Relaxed structures: Hg2SSe

Biaxial strain was applied to Hg2SSe in the (0001) plane. Positive strain is tensile. The atoms and the rest of the lattice relaxed, so that the only stress is the imposed one.

Hg2SSe (P3m1), -3.6% biaxial strain in the (0001) plane, relaxed in PBEsol (GPAW):
{"group": "P3m1", "cell": {"a": 4.101, "c": 7.204}, "sites": [["Hg", "1a", 0, 0, 0.5204], ["Hg", "1c", "2/3", "1/3", 0.9983], ["S", "1a", 0, 0, 0.8683], ["Se", "1c", "2/3", "1/3", 0.363]]}

Hg2SSe (P3m1), -3.6% biaxial strain in the (0001) plane, other dimensions held, relaxed in PBEsol (GPAW):
{"group": "P3m1", "cell": {"a": 4.101, "c": 6.963}, "sites": [["Hg", "1a", 0, 0, 0.5172], ["Hg", "1c", "2/3", "1/3", 0.9935], ["S", "1a", 0, 0, 0.8731], ["Se", "1c", "2/3", "1/3", 0.3662]]}
